Relaxed structures: Sr2PtZn3Ga4

In Sr2PtZn3Ga4, one Zn atom in 9 (5-fold site) was replaced by Al or Au. All runs used one cell of 30 atoms, in which the atoms and the lattice relaxed.

Sr2PtZn3Ga4 (C222), relaxed in r2SCAN:
{"group": "C222", "cell": {"a": 6.126, "b": 6.137, "c": 10.66}, "sites": [["Ga", "2c", 0, 0.5, 0.5], ["Ga", "2d", 0, 0, 0.5], ["Ga", "4k", 0.25, 0.25, 0.8753], ["Pt", "2a", 0, 0, 0], ["Sr", "4k", 0.25, 0.25, 0.2472], ["Zn", "2b", 0, 0.5, 0], ["Zn", "4k", 0.25, 0.25, 0.6338]]}

Sr2PtZn3Ga4 (C222), relaxed in PBEsol:
{"group": "C222", "cell": {"a": 6.063, "b": 6.065, "c": 10.637}, "sites": [["Ga", "2c", 0, 0.5, 0.5], ["Ga", "2d", 0, 0, 0.5], ["Ga", "4k", 0.25, 0.25, 0.1268], ["Pt", "2a", 0, 0, 0], ["Sr", "4k", 0.25, 0.25, 0.753], ["Zn", "2b", 0, 0.5, 0], ["Zn", "4k", 0.25, 0.25, 0.3654]]}

Al substituting for Zn (5-fold site) in Sr2PtZn3Ga4 (C222), 1 in 9, relaxed in r2SCAN:
30
Lattice="-4.3357 -4.3373 0 -8.7128 4.3788 0 0 0 -10.6517" pbc="T T T"
Zn -6.517 -2.155 -10.64
Pt -4.349 0.014 -10.632
Ga -10.874 0.035 -9.31
Ga -6.544 0.026 -9.338
Ga -2.155 0.002 -9.338
Sr -4.335 -2.166 -8.063
Sr -4.364 2.194 -8.063
Sr -8.706 2.203 -7.963
Zn -10.874 0.035 -6.751
Zn -6.505 -0.001 -6.764
Zn -2.194 0.028 -6.764
Ga -2.265 -2.155 -5.353
Ga -6.434 2.183 -5.353
Ga -4.35 -4.24 -5.348
Ga -6.517 -2.155 -5.31
Ga -8.684 -0.069 -5.348
Ga -4.349 0.014 -5.31
Al -8.706 2.203 -4.024
Zn -4.365 -2.139 -3.835
Zn -4.335 2.167 -3.835
Sr -10.874 0.035 -2.647
Sr -6.511 0.009 -2.597
Sr -2.188 0.019 -2.597
Ga -8.706 2.203 -1.427
Ga -4.313 -2.196 -1.254
Ga -8.722 -2.114 -1.254
Pt -8.719 0.096 -0.003
Zn -10.785 2.194 0
Zn -6.626 2.213 0
Pt -8.693 4.31 -0.003

Al substituting for Zn (5-fold site) in Sr2PtZn3Ga4 (C222), 1 in 9, relaxed in PBEsol:
30
Lattice="-4.2927 -4.2948 0 -8.6171 4.3265 0 0 0 -10.6255" pbc="T T T"
Zn -6.45 -2.137 -10.615
Pt -4.303 0.011 -10.61
Zn -10.69 2.159 -10.624
Zn -6.533 2.188 -10.624
Ga -10.758 0.026 -9.26
Ga -6.472 0.022 -9.296
Ga -2.134 -0.001 -9.296
Sr -4.293 -2.145 -8.043
Sr -8.612 2.174 -7.955
Sr -4.313 2.166 -8.043
Zn -6.437 -0.005 -6.759
Zn -2.169 0.026 -6.759
Zn -10.758 0.026 -6.738
Ga -4.309 -4.2 -5.336
Ga -6.45 -2.137 -5.3
Ga -2.241 -2.131 -5.341
Ga -8.59 -0.074 -5.336
Ga -4.303 0.011 -5.3
Ga -6.366 2.152 -5.341
Al -8.612 2.174 -3.993
Zn -4.32 -2.119 -3.82
Zn -4.286 2.14 -3.82
Sr -10.758 0.026 -2.639
Sr -6.445 0.006 -2.589
Sr -2.162 0.015 -2.589
Ga -8.612 2.174 -1.416
Ga -4.274 -2.169 -1.283
Ga -8.626 -2.105 -1.283
Pt -8.628 0.076 0
Pt -8.595 4.271 0

Au substituting for Zn (5-fold site) in Sr2PtZn3Ga4 (C222), 1 in 9, relaxed in r2SCAN:
30
Lattice="-4.3447 -4.346 0 -8.6965 4.3531 0 0 0 -10.6537" pbc="T T T"
Zn -6.519 -2.171 -10.653
Pt -4.347 0.002 -10.651
Pt -8.714 0.032 -10.649
Zn -10.839 2.155 -10.639
Zn -6.551 2.203 -10.639
Pt -8.677 4.326 -10.649
Ga -10.868 0.006 -9.298
Ga -6.533 0.012 -9.342
Ga -2.161 -0.008 -9.342
Sr -4.352 -2.168 -8.04
Sr -8.695 2.179 -7.955
Sr -4.342 2.172 -8.04
Zn -6.513 -0.003 -6.759
Zn -2.181 0.007 -6.759
Zn -10.868 0.006 -6.746
Ga -4.352 -4.269 -5.351
Ga -2.247 -2.165 -5.351
Ga -8.687 -0.072 -5.351
Ga -6.448 2.17 -5.351
Ga -6.519 -2.171 -5.321
Ga -4.347 0.002 -5.321
Au -8.695 2.179 -3.964
Zn -4.371 -2.146 -3.872
Zn -4.323 2.151 -3.872
Sr -10.868 0.006 -2.66
Sr -6.531 0.01 -2.621
Sr -2.163 -0.006 -2.621
Ga -8.695 2.179 -1.354
Ga -8.704 -2.158 -1.298
Ga -4.335 -2.183 -1.298

Au substituting for Zn (5-fold site) in Sr2PtZn3Ga4 (C222), 1 in 9, relaxed in PBEsol:
30
Lattice="-4.302 -4.3038 0 -8.6073 4.3071 0 0 0 -10.6195" pbc="T T T"
Zn -6.454 -2.151 -10.617
Pt -8.623 0.036 -10.616
Pt -4.303 0.001 -10.614
Zn -10.72 2.136 -10.605
Zn -6.494 2.174 -10.605
Pt -8.591 4.273 -10.616
Ga -10.758 0.003 -9.254
Ga -6.465 0.009 -9.289
Ga -2.141 -0.007 -9.289
Sr -4.307 -2.149 -8.016
Sr -4.299 2.151 -8.016
Sr -8.607 2.155 -7.929
Zn -10.758 0.003 -6.736
Zn -6.444 -0.008 -6.747
Zn -2.162 0.01 -6.747
Ga -4.31 -4.225 -5.336
Ga -6.454 -2.151 -5.301
Ga -2.227 -2.143 -5.336
Ga -8.598 -0.077 -5.336
Ga -4.303 0.001 -5.301
Ga -6.379 2.146 -5.336
Au -8.607 2.155 -3.956
Zn -4.328 -2.126 -3.846
Zn -4.278 2.128 -3.846
Sr -10.758 0.003 -2.648
Sr -6.462 0.006 -2.609
Sr -2.144 -0.003 -2.609
Ga -8.607 2.155 -1.382
Ga -4.288 -2.165 -1.307
Ga -8.62 -2.136 -1.307
